Computed properties of Fe5Ni4Si3 (C2/m)

Fe5Ni4Si3 was modelled from Fe3Si (Fm-3m) by replacing 44.4% of the Fe by Co in an ordered pattern, then replacing Co by Ni, then rearranging the Fe and Ni atoms into a pattern of space group C2/m.

Our DFT code relaxed the cell in PBEsol, with our DFT code's soft PAW datasets, plane waves to 420 eV, Gaussian smearing of 0.1 eV. That geometry also served for the hybrid HSE06 (our DFT code). A copy was also relaxed with the machine-learned potential SevenNet-0.

Computing times, on virtual CPUs of a shared AMD EPYC server
Method | k-points | One run
PBEsol (our DFT code) | 8×8×8 | 2.6 min on 2 CPUs
r2SCAN (VASP) | 8×8×8 | not given
HSE06 (our DFT code) | 8×8×8 | 3.1 min on 16 CPUs
SevenNet-0 | n/a | under 1 s on 1 CPU
PBEsol+DMFT (w2dynamics) | 10×8×10 | not given
One run is the wall time to compute the 12-atom cell from scratch, at fixed geometry with those k-points, plus any analysis of its bands, orbitals and charges, which differs between methods. DMFT's k-points and times are for primitive cells, which can have fewer atoms, and one run covers its bands and all the iterations of its loop.

HSE06 tends to make a metal's bands too wide and its moments too large, so a GGA is often nearer to measurement. Bulk Fe5Ni4Si3 (C2/m order) was computed with parallel spins. At its relaxed geometry under PBEsol, one antiparallel start ends about 15 meV per magnetic atom higher, and no other order was tried.

The crystal is monoclinic (C2/m). Its primitive cell in fractional coordinates:
a, b, c = 3.961, 5.367, 6.823 Å; α, β, γ = 67.25°, 106.87°, 90°
Si 0.9999 0.4986 0.9998
Si 0.333 0.1692 0.6659
Si 0.6668 0.8279 0.3337
Fe 0.9999 0.9986 0.9998
Fe 0.4998 0.2516 0.9996
Fe 0.8323 0.9128 0.6646
Fe 0.5 0.7456 0
Fe 0.1675 0.0843 0.3351
Ni 0.3329 0.6656 0.6658
Ni 0.6669 0.3316 0.3338
Ni 0.1646 0.5843 0.3293
Ni 0.8352 0.4128 0.6703

At 0 K, SevenNet-0 finds it unstable, with imaginary vibration in a supercell of 24 atoms (down to 46i cm⁻¹). In PBEsol another ordering, of space group Imm2, lies 6 meV/atom lower.

Method | Formation energy (eV/atom) | Spin moment per atom (μB) | Volume per atom (Å³) | Bulk modulus (GPa)
PBEsol | −0.355 | 0.79 | 10.58 | n/a
HSE06 | n/a | 1.24 | n/a | n/a
SevenNet-0 | −0.352 | n/a | 10.93 | 194

It has no band gap in PBEsol, and the states at the Fermi level are mainly Fe d and Ni d. It has none in HSE06 either. Dynamical mean-field theory (PBEsol+DMFT in w2dynamics; U = 6.6 eV and J = 0.82 eV on Fe d; U = 8.5 eV and J = 0.93 eV on Ni d) describes the paramagnet at 600 K. Such results depend on U and J. The paramagnet is a metal whose carriers scatter off the localised d electrons of Fe, so no mass enhancement is given. It has unscreened d moments of up to 2.3 μB.